Crystal record: NbReP (Pnma)

This crystal was modelled from NbMnP (Pnma) by replacing Mn by Re.

How was it computed?
Structure relaxed by PBE in the program Quantum ESPRESSO. Also run on that structure: LAK (VASP). Relaxed separately: the machine-learned potential SevenNet-l3i5.

Computing times, on virtual CPUs of a shared server
Method | k-points | One run
PBE (Quantum ESPRESSO) | 5×9×4 | 3.4 min on 8 CPUs
LAK (VASP) | 5×9×4 | not given
SevenNet-l3i5 | n/a | under 1 s on 1 CPU
One run is the wall time to compute the 12-atom cell from scratch, at fixed geometry with those k-points, plus any analysis of its bands, orbitals and charges, which differs between methods.

The density of states is a broadened average over interpolated bands, and can be 20% or more from the value at the Fermi level itself. The formation energy's elemental references include orthorhombic P.

Where are the atoms?
The crystal is orthorhombic (Pnma). Its primitive cell in extended XYZ format, in Å:
12
Lattice="0 0 6.2496 3.879 0 0 0 7.3097 0" pbc="T T T"
P 0.97 6.367 1.711
P 2.909 0.943 4.538
P 0.97 4.597 4.836
P 2.909 2.712 1.414
Re 2.909 3.24 5.287
Re 0.97 4.07 0.963
Re 2.909 0.415 2.162
Re 0.97 6.894 4.087
Nb 0.97 2.385 3.275
Nb 2.909 4.924 2.975
Nb 0.97 1.269 0.15
Nb 2.909 6.04 6.1

What does the calculation predict?
Formation energy (eV/atom): PBE gives −0.552, SevenNet-l3i5 gives −0.605
Volume per atom (Å³): PBE gives 14.77, SevenNet-l3i5 gives 14.89
Bulk modulus (GPa): SevenNet-l3i5 gives 283
Density of states within 0.4 eV of E_F (states/eV per atom): PBE gives 0.71, LAK gives 0.61

It has no band gap in PBE, and the states at the Fermi level are mainly Re d and Nb d.

What is known of its stability?
At 0 K, SevenNet-l3i5 finds no imaginary vibration in a supercell of 48 atoms.